Relaxed structures: In4TeSe2S

In a sheet of In4TeSe2S, every In atom was replaced by Al or Ga. Each began in the structure of In4TeSe2S, and the atoms and the in-plane lattice relaxed within its symmetry.

A sheet of In4TeSe2S, relaxed in LDA (GPAW):
8
Lattice="3.979 0 0 0 6.8516 0 0 0 18.5652" pbc="T T F"
Te 1.99 3.436 6.519
S 0 0.015 6.936
In 0 2.253 8.036
In 1.99 5.772 8.022
In 0 2.305 10.762
In 1.99 5.742 10.755
Se 0 0.018 12.029
Se 1.99 3.451 12.016

A sheet of Al4TeSe2S, relaxed in LDA (GPAW):
8
Lattice="3.74 0 0 0 6.4325 0 0 0 18.167" pbc="T T F"
Te 1.87 3.228 6.526
S 0 0.008 6.938
Al 0 2.078 7.93
Al 1.87 5.456 7.919
Al 0 2.155 10.482
Al 1.87 5.402 10.476
Se 0 0.016 11.647
Se 1.87 3.242 11.61

A sheet of Ga4TeSe2S, relaxed in LDA (GPAW):
8
Lattice="3.7557 0 0 0 6.4668 0 0 0 18.0145" pbc="T T F"
Te 1.878 3.241 6.534
S 0 0.015 6.908
Ga 0 2.109 7.919
Ga 1.878 5.463 7.911
Ga 0 2.171 10.326
Ga 1.878 5.425 10.325
Se 0 0.018 11.497
Se 1.878 3.258 11.472
